Relaxed structures: NiCu5Al6

One point defect at a time was put into NiCu5Al6: Al vacancy (next to 6 Al, 6 Cu and 2 Ni); Cu vacancy (site 2 of 3). The perfect cell has 36 atoms. Its lattice was held, and the atoms relaxed.

NiCu5Al6 (Cmmm), relaxed in N12 (VASP):
{"group": "Cmmm", "cell": {"a": 4.123, "b": 12.356, "c": 5.875}, "sites": [["Al", "4l", 0, 0.5, 0.2463], ["Al", "8n", 0, 0.1647, 0.2471], ["Cu", "2d", 0, 0, 0.5], ["Cu", "4i", 0, 0.3327, 0], ["Cu", "4j", 0, 0.3322, 0.5], ["Ni", "2a", 0, 0, 0]]}
